Relaxed structures: Pt4SSe4Te3

In Pt4SSe4Te3, one Pt atom in 8 (next to 1 S, 1 Se and 4 Te) was replaced by Fe, Sb or Bi. All runs used one cell of 24 atoms, in which the atoms and the lattice relaxed.

Pt4SSe4Te3 (P1), relaxed in r2SCAN+rVV10:
24
Lattice="-1.7485 3.8197 6.3515 1.7517 3.8225 -6.3522 -11.2856 -1.9153 0.2843" pbc="T T T"
Se 0.133 3.822 -4.52
Te -3.335 3.819 -3.281
Se -6.194 1.909 -2.86
Pt -10.321 -0.004 -2.812
Pt -10.32 3.817 -2.812
Pt -5.277 -0.002 -1.466
S -9.552 1.906 -1.475
Pt -5.275 3.819 -1.466
Te -1.096 1.911 -1.376
Te -1.094 5.732 -1.377
Se -4.38 1.908 -0.071
Se -4.379 5.729 -0.071
Se -7.187 -0.003 0.238
Se -7.186 3.819 0.237
Pt -11.169 1.906 0.311
Pt -11.167 5.727 0.311
Pt -6.205 1.908 1.637
Pt -6.204 5.729 1.637
Te -10.027 -0.005 1.782
Te -10.025 3.816 1.782
Se -1.617 3.821 1.832
Te -5.085 3.818 3.071
Se -7.944 1.908 3.492
S -11.302 1.905 4.877

Fe substituting for Pt (next to 1 S, 1 Se and 4 Te) in Pt4SSe4Te3 (P1), 1 in 8, spin-polarized, relaxed in rVV10:
24
Lattice="-1.777 3.8891 6.4481 1.7774 3.8878 -6.4471 -11.2089 -1.9441 0.3587" pbc="T T T"
Se 0.143 3.887 -4.677
Te -3.204 3.89 -3.294
Se -6.143 1.947 -2.878
Pt -10.264 0.005 -2.773
Pt -10.264 3.882 -2.772
Pt -5.195 3.892 -1.462
S -9.49 1.944 -1.427
Te -1.112 1.87 -1.335
Te -1.111 5.907 -1.334
Se -4.272 1.944 -0.046
Se -4.269 5.833 -0.048
Se -7.145 0 0.282
Se -7.146 3.89 0.278
Pt -11.131 1.944 0.392
Fe -11.123 5.833 0.365
Pt -6.135 1.942 1.696
Pt -6.127 5.836 1.694
Te -10.006 -0.084 1.82
Te -10.004 3.972 1.819
Se -1.679 3.888 1.882
Te -4.997 3.887 3.155
Se -7.932 1.944 3.57
Pt -6.979 3.886 4.989
S -11.333 1.944 5.136

Fe substituting for Pt (next to 1 S, 1 Se and 4 Te) in Pt4SSe4Te3 (P1), 1 in 8, spin-polarized, relaxed in r2SCAN+rVV10:
24
Lattice="-1.7507 3.8082 6.3035 1.7506 3.808 -6.3034 -11.1783 -1.9032 0.3131" pbc="T T T"
Se 0.145 3.807 -4.556
Te -3.248 3.81 -3.229
Pt -10.233 0.003 -2.761
Se -6.127 1.907 -2.825
Pt -10.234 3.805 -2.761
Pt -5.205 0 -1.433
S -9.472 1.904 -1.444
Pt -5.201 3.811 -1.437
Te -1.09 1.848 -1.327
Te -1.09 5.768 -1.327
Se -4.302 5.712 -0.053
Se -4.3 1.906 -0.047
Se -7.118 0.002 0.26
Pt -11.08 1.904 0.335
Se -7.121 3.808 0.255
Fe -11.084 5.713 0.321
Pt -6.132 1.904 1.648
Pt -6.128 5.714 1.645
Te -9.966 -0.061 1.749
Te -9.965 3.87 1.747
Se -1.631 3.807 1.821
Te -5.009 3.807 3.079
Se -7.887 1.905 3.48
S -11.269 1.904 4.944

Sb substituting for Pt (next to 1 S, 1 Se and 4 Te) in Pt4SSe4Te3 (P1), 1 in 8, relaxed in rVV10:
24
Lattice="-1.7349 3.9021 6.5443 1.7355 3.9008 -6.5419 -11.5301 -1.9411 0.1874" pbc="T T T"
Se -0.118 3.901 -4.531
Te -3.44 3.901 -3.449
Pt -10.609 0.012 -3.009
Se -6.331 1.952 -2.99
Pt -10.609 3.908 -3.009
Pt -5.36 0.014 -1.552
S -9.807 1.96 -1.63
Pt -5.378 3.897 -1.552
Te -1.268 2.064 -1.508
Te -1.268 5.741 -1.509
Se -4.439 1.962 -0.126
Se -4.46 5.851 -0.137
Se -7.304 0.009 0.212
Pt -11.45 1.961 0.214
Se -7.329 3.901 0.2
Sb -11.373 5.861 0.214
Pt -6.295 1.965 1.632
Pt -6.311 5.846 1.63
Te -10.153 0.161 1.85
Te -10.154 3.758 1.851
Se -1.693 3.902 1.884
Te -5.144 3.909 3.102
Se -8.032 1.96 3.577
S -11.355 1.959 4.749

Sb substituting for Pt (next to 1 S, 1 Se and 4 Te) in Pt4SSe4Te3 (P1), 1 in 8, relaxed in r2SCAN+rVV10:
24
Lattice="-1.6648 3.7913 6.3794 1.6677 3.793 -6.3782 -11.8228 -1.8901 -0.016" pbc="T T T"
Se -0.116 3.793 -4.42
Te -3.656 3.793 -3.464
Pt -10.907 0.008 -3.136
Pt -10.905 3.795 -3.135
Se -6.512 1.899 -3.012
S -10.102 1.9 -1.795
Pt -5.556 0.009 -1.614
Pt -5.561 3.791 -1.616
Te -1.238 2.016 -1.477
Te -1.236 5.569 -1.477
Se -4.641 1.902 -0.22
Se -4.649 5.689 -0.229
Pt -11.706 1.901 0.01
Sb -11.657 5.693 0.007
Se -7.461 0.005 0.1
Se -7.473 3.794 0.09
Pt -6.458 1.905 1.496
Pt -6.463 5.686 1.493
Te -10.42 0.152 1.61
Te -10.418 3.651 1.608
Se -1.625 3.792 1.835
Te -5.302 3.797 2.928
Se -8.154 1.902 3.388
S -11.599 1.9 4.441

Bi substituting for Pt (next to 1 S, 1 Se and 4 Te) in Pt4SSe4Te3 (P1), 1 in 8, relaxed in rVV10:
24
Lattice="-1.716 3.9114 6.5915 1.7099 3.905 -6.5885 -11.5345 -1.9359 0.1231" pbc="T T T"
Se -0.183 3.906 -4.528
Te -3.465 3.909 -3.511
Pt -10.637 0.022 -3.101
Pt -10.639 3.921 -3.1
Se -6.335 1.958 -3.037
S -9.85 1.972 -1.716
Pt -5.36 0.018 -1.591
Te -1.317 2.104 -1.552
Pt -5.388 3.907 -1.593
Te -1.318 5.714 -1.555
Se -4.441 1.975 -0.165
Se -4.472 5.862 -0.178
Pt -11.47 1.973 0.146
Bi -11.363 5.881 0.146
Se -7.291 0.015 0.199
Se -7.331 3.907 0.183
Pt -6.282 1.975 1.617
Pt -6.31 5.859 1.612
Te -10.135 0.209 1.834
Te -10.138 3.734 1.832
Se -1.683 3.91 1.903
Te -5.14 3.923 3.094
Se -8.003 1.969 3.584
S -11.297 1.975 4.646

Bi substituting for Pt (next to 1 S, 1 Se and 4 Te) in Pt4SSe4Te3 (P1), 1 in 8, relaxed in r2SCAN+rVV10:
24
Lattice="-1.6572 3.8048 6.4333 1.6611 3.8068 -6.4328 -11.6932 -1.9001 -0.014" pbc="T T T"
Se -0.178 3.808 -4.431
Te -3.598 3.801 -3.488
Pt -10.802 0.008 -3.174
Pt -10.799 3.808 -3.174
Se -6.428 1.902 -3.024
S -10.013 1.906 -1.825
Pt -5.473 0.007 -1.614
Pt -5.486 3.8 -1.618
Te -1.279 2.06 -1.528
Te -1.277 5.556 -1.532
Se -4.567 1.911 -0.217
Se -4.582 5.703 -0.228
Pt -11.597 1.906 -0.001
Bi -11.507 5.712 0.006
Se -7.37 0.004 0.126
Se -7.395 3.801 0.11
Pt -6.373 1.911 1.522
Pt -6.386 5.7 1.516
Te -10.279 0.203 1.657
Te -10.277 3.608 1.654
Se -1.623 3.808 1.844
Te -5.23 3.809 2.96
Se -8.05 1.906 3.438
S -11.426 1.906 4.398
